Computed properties of SrCaHf2O6 (P4/mmm)

SrCaHf2O6 was derived from SrCaTi2O6 (P4/mmm; itself made from SrTiO3 by substitution) by replacing Ti by Hf.

PBE: plane-wave DFT (VASP), gave the structure
HSE06: hybrid DFT (our DFT code), at the PBE geometry
SevenNet-l3i5: machine-learned potential, relaxed for itself
r2SCAN: meta-GGA DFT (our DFT code), relaxed for itself

Computing times, on virtual CPUs of a shared Intel Xeon (Granite Rapids) server
Method | k-points | One run
PBE (VASP) | 6×6×9 | not given
r2SCAN (our DFT code) | 6×6×9 | 51 s on 1 CPU
HSE06 (our DFT code) | 4×4×5 | 2.1 min on 2 CPUs
SevenNet-l3i5 | n/a | under 1 s on 1 CPU
One run is the wall time to compute the 10-atom cell from scratch, at fixed geometry with those k-points, plus any analysis of its bands, orbitals and charges, which differs between methods.

A machine-learned potential finds that this structure, once disturbed, distorts and gains at least 85 meV per atom.

Property | Method and value
Band gap (eV) | PBE gives 3.71, HSE06 gives 5.32, r2SCAN gives 4.33
Formation energy (eV/atom) | PBE gives −3.319, SevenNet-l3i5 gives −3.309, r2SCAN gives −3.545
Volume per atom (Å³) | PBE gives 13.99, SevenNet-l3i5 gives 14.01, r2SCAN gives 13.78
Harmonic-mean electron mass (m_e) | PBE gives 0.500, r2SCAN gives 0.502
Highest TO phonon at Γ (cm⁻¹) | SevenNet-l3i5 gives 827

In PBE the gap is indirect; the valence edge is mainly O p; the conduction edge is mainly Hf d.

At 0 K, PBE in our DFT code finds it unstable, with imaginary vibration at the zone centre (down to 190i cm⁻¹).

{"space_group": "P4/mmm (No. 123)", "abc_angstrom": [5.827, 5.827, 4.12], "angles": [90, 90, 90], "sites": [["O", "4k", 0.2485, 0.2485, 0.5], ["O", "2f", 0, 0.5, 0], ["Ca", "1a", 0, 0, 0], ["Hf", "2e", 0, 0.5, 0.5], ["Sr", "1c", 0.5, 0.5, 0]]}

Hf has 6 O at 2.06 Å.